Relaxed structures: Mg3Sn

Films of Mg3Sn with (0001) faces were cut to different thicknesses. Each has the bulk's composition, and bare surfaces. The in-plane lattice was held at the bulk's, and all atoms relaxed.

The (0001) surface of Mg3Sn (P63/mmc), 7.8 Å film, relaxed in PBEsol (VASP):
12
Lattice="6.2659 0 0 -3.133 5.4265 0 0 0 18.1974" pbc="T T F"
Mg 1.571 0.907 6.483
Mg 4.695 0.907 6.483
Sn 0 3.618 6.52
Mg 3.133 3.612 6.483
Mg 0 1.811 9.099
Sn 3.133 1.809 9.099
Mg -1.564 4.521 9.099
Mg 1.564 4.521 9.099
Mg 1.571 0.907 11.714
Mg 4.695 0.907 11.714
Sn 0 3.618 11.677
Mg 3.133 3.612 11.714

The (0001) surface of Mg3Sn (P63/mmc), 10.4 Å film, relaxed in PBEsol (VASP):
16
Lattice="6.2659 0 0 -3.133 5.4265 0 0 0 20.7961" pbc="T T F"
Mg 1.585 0.915 6.491
Mg 4.681 0.915 6.491
Mg 3.133 3.596 6.491
Sn 0 3.618 6.611
Mg 0 1.8 9.102
Sn 3.133 1.809 9.145
Mg -1.574 4.526 9.102
Mg 1.574 4.526 9.102
Mg 1.559 0.9 11.694
Mg 4.707 0.9 11.694
Sn 0 3.618 11.651
Mg 3.133 3.626 11.694
Sn 3.133 1.809 14.185
Mg 0 1.83 14.305
Mg -1.548 4.511 14.305
Mg 1.548 4.511 14.305

The (0001) surface of Mg3Sn (P63/mmc), 13.0 Å film, relaxed in PBEsol (VASP):
20
Lattice="6.2659 0 0 -3.133 5.4265 0 0 0 23.3948" pbc="T T F"
Mg 1.583 0.914 6.528
Mg 4.683 0.914 6.528
Mg 3.133 3.598 6.528
Sn 0 3.618 6.635
Mg 0 1.796 9.141
Mg -1.577 4.528 9.141
Mg 1.577 4.528 9.141
Sn 3.133 1.809 9.216
Mg 1.552 0.896 11.697
Mg 4.714 0.896 11.697
Sn 0 3.618 11.697
Mg 3.133 3.635 11.697
Sn 3.133 1.809 14.179
Mg 0 1.796 14.254
Mg -1.577 4.528 14.254
Mg 1.577 4.528 14.254
Sn 0 3.618 16.76
Mg 1.583 0.914 16.867
Mg 4.683 0.914 16.867
Mg 3.133 3.598 16.867

The (0001) surface of Mg3Sn (P63/mmc), 15.6 Å film, relaxed in PBEsol (VASP):
24
Lattice="6.2659 0 0 -3.133 5.4265 0 0 0 25.9935" pbc="T T F"
Mg 1.589 0.917 6.517
Mg 4.677 0.917 6.517
Mg 3.133 3.592 6.517
Sn 0 3.618 6.569
Mg 0 1.81 9.118
Mg -1.566 4.522 9.118
Mg 1.566 4.522 9.118
Sn 3.133 1.809 9.22
Mg 1.558 0.9 11.726
Mg 4.708 0.9 11.726
Sn 0 3.618 11.695
Mg 3.133 3.627 11.726
Mg 0 1.799 14.268
Sn 3.133 1.809 14.299
Mg -1.575 4.527 14.268
Mg 1.575 4.527 14.268
Sn 0 3.618 16.774
Mg 1.567 0.905 16.875
Mg 4.699 0.905 16.875
Mg 3.133 3.617 16.875
Sn 3.133 1.809 19.425
Mg 0 1.835 19.477
Mg -1.544 4.509 19.477
Mg 1.544 4.509 19.477
